Crystal record: BaSrTiS4 (I4mm)

BaSrTiS4 was modelled from BaSrZrS4 (I4mm) by replacing Zr by Ti.

Method
HSE06: hybrid DFT (VASP), gave the structure
r2SCAN: meta-GGA DFT (VASP), relaxed for itself
SevenNet-l3i5: machine-learned potential, relaxed for itself
TASK: meta-GGA DFT (GPAW), at the HSE06 geometry

Computing times, on virtual CPUs of a shared Intel Xeon server
Method | k-points | One run
HSE06 (VASP) | 3×3×3 | not given
r2SCAN (VASP) | 6×6×6 | not given
TASK (GPAW) | 6×6×6 | 7.7 min on 2 CPUs
B3PW91 (VASP) | 3×3×3 | not given
SevenNet-l3i5 | n/a | under 1 s on 1 CPU
One run is the wall time to compute the 7-atom cell from scratch, at fixed geometry with those k-points, plus any analysis of its bands, orbitals and charges, which differs between methods. Semilocal runs correct the energies, forces and stresses of HSE06 (VASP) for a coarse k-mesh, and a single run's time leaves them out.

The formation energy's elemental references include the S8 molecule. TASK is a meta-GGA for band gaps, whose exchange depends strongly on the kinetic energy density, with LDA correlation. The HSE06 k-mesh is coarse, which can put its gap about 0.05 eV off.

Structure
Tetragonal, I4mm (No. 107), with a = 4.713 Å, c = 15.344 Å
S 2a (0, 0, 0.5208), 2a (0, 0, 0.1992), 4b (0, 1/2, 0.3560)
Sr 2a (0, 0, 0.7171)
Ti 2a (0, 0, 0.3578)
Ba 2a (0, 0, 0.0011)

Ti has 6 S at 2.36 to 2.50 Å.

Properties
Property | Method and value
Band gap (eV) | HSE06 gives 0.54, r2SCAN gives 0.12, TASK gives 0.30
Formation energy (eV/atom) | HSE06 gives −1.911, r2SCAN gives −2.043, SevenNet-l3i5 gives −1.761
Volume per atom (Å³) | HSE06 gives 24.34, r2SCAN gives 24.66, SevenNet-l3i5 gives 25.03
Bulk modulus (GPa) | SevenNet-l3i5 gives 55
Harmonic-mean hole mass (m_e) | TASK gives 0.66

In HSE06 the conduction edge is mainly Ti d. The hybrid B3PW91 in the program VASP disagrees on the band gap, giving 0.99 eV.

Stability
At 0 K, SevenNet-l3i5 finds it unstable, with imaginary vibration in a supercell of 56 atoms (down to 39i cm⁻¹).